MgCd2ZnS4 (Pmm2)

This crystal was modelled from MgCd2ZnTe4 (Pmm2; itself made from MgCdTe2 by substitution) by replacing Te by S.

How was it computed?
The geometry is from r2SCAN (our DFT code, 500 eV cutoff) under symmetry constraints. Single-point runs followed with the hybrid HSE06 (our DFT code).

Computing times, on virtual CPUs of a shared AMD EPYC server
Method | k-points | One run
r2SCAN (our DFT code) | 6×3×5 | 62 s on 1 CPU
mBJ (VASP) | 6×3×5 | not given
TASK (VASP) | 6×3×5 | not given
HSE06 (our DFT code) | 4×2×3 | 57 s on 1 CPU
DD-r2SCANH (our DFT code) | 4×2×3 | 93 s on 1 CPU
One run is the wall time to compute the 8-atom cell from scratch, at fixed geometry with those k-points, plus any analysis of its bands, orbitals and charges, which differs between methods. One run of DD-r2SCANH (our DFT code) leaves out the run for its permittivity.

The formation energy's elemental references include the S8 molecule. For the thermal conductivity, force constants were fitted to randomly displaced supercells, with k-meshes of their own, for the phonons' Boltzmann equation with three-phonon, four-phonon and isotope scattering. The crystal is perfect, ordered and at its 0 K volume, and conduction and scattering by electrons are left out. With r2SCAN or PBEsol, half of about 90 measured crystals came within a fifth and nine in ten within a factor of 2, not counting the softest and most anharmonic, for which no value is given. A random alloy can conduct several times less than an ordered one, and tens of times less if its masses differ widely. A learned potential lacks long-range dipole forces, and is typically 10 to 25% from DFT.

Where are the atoms?
data_MgCd2ZnS4
_symmetry_space_group_name_H-M 'Pmm2'
_symmetry_Int_Tables_number 25
_cell_length_a 4.018
_cell_length_b 8.058
_cell_length_c 5.717
_cell_angle_alpha 90
_cell_angle_beta 90
_cell_angle_gamma 90
loop_
_atom_site_label
_atom_site_fract_x
_atom_site_fract_y
_atom_site_fract_z
Mg1 0.5 0.5 0.4976
Zn1 0.5 0 0.5032
Cd1 0 0.2432 0.0005
S1 0.5 0.2426 0.7301
S2 0 0 0.2816
S3 0 0.5 0.2565

What does the calculation predict?
Band gap (eV): r2SCAN gives 2.26, HSE06 gives 2.83
Formation energy (eV/atom): r2SCAN gives −1.067
Volume per atom (Å³): r2SCAN gives 23.14
Mean lattice thermal conductivity at 300 K (W/(m K)): r2SCAN gives 9.72

In r2SCAN the gap is direct; the valence edge is mainly S p; the conduction edge is mainly Cd s and S s. LDA in the program GPAW disagrees on the band gap, giving 1.48 eV.

What is known of its stability?
At 0 K, r2SCAN finds no imaginary vibration at the zone centre.